Tetragonal CaRuP from first principles

The starting structure is a calculated one from the Alexandria database (agm003607247).

How was it computed?
The geometry is from r2SCAN (our DFT code, 500 eV cutoff) under symmetry constraints. Single-point runs followed with the hybrid HSE06 (our DFT code). Values from PBEsol (our DFT code) and the machine-learned potential PET-OMAD-S follow a separate relaxation.

Computing times, on virtual CPUs of a shared Intel Xeon server
Method | k-points | One run
r2SCAN (our DFT code) | 9×9×6 | 64 s on 1 CPU
r2SCAN (GPAW) | 9×9×6 | not given
PBEsol (our DFT code) | 9×9×6 | 35 s on 1 CPU
MS-PBEl (VASP) | 9×9×6 | not given
r2SCAN (VASP) | 9×9×6 | not given
HSE06 (our DFT code) | 9×9×6 | 3.4 min on 6 CPUs
HSE12 (our DFT code) | 9×9×6 | 3 min on 6 CPUs
PET-OMAD-S | n/a | under 1 s on 1 CPU
One run is the wall time to compute the 6-atom cell from scratch, at fixed geometry with those k-points, plus any analysis of its bands, orbitals and charges, which differs between methods.

The formation energy's elemental references include orthorhombic P. HSE06 tends to make a metal's bands too wide and its moments too large, so a GGA is often nearer to measurement. The density of states is a broadened average over interpolated bands, and can be 20% or more from the value at the Fermi level itself.

Where are the atoms?
Tetragonal, P4/nmm (No. 129, origin choice 1), with a = 4.062 Å, c = 6.750 Å
P 2c (0, 1/2, 0.181)
Ca 2c (1/2, 0, 0.332)
Ru 2a (0, 0, 0)

What does the calculation predict?
Property | r2SCAN | HSE06 | PBEsol | PET-OMAD-S
Formation energy (eV/atom) | −0.921 | n/a | −0.880 | −0.903
Volume per atom (Å³) | 18.56 | n/a | 18.31 | 18.09
Bulk modulus (GPa) | n/a | n/a | 59 | 84
Density of states at E_F (states/eV per atom) | 0.63 | 0.55 | 0.67 | n/a
Shear modulus (GPa) | n/a | n/a | 48 | 60
Debye temperature from elasticity (K) | n/a | n/a | 377 | 424
Highest phonon at Γ (cm⁻¹) | n/a | n/a | 343 | 352

It has no band gap in r2SCAN. It has none in HSE06 or HSE12 either.

What is known of its stability?
At 0 K, PBEsol finds no imaginary vibration at the zone centre.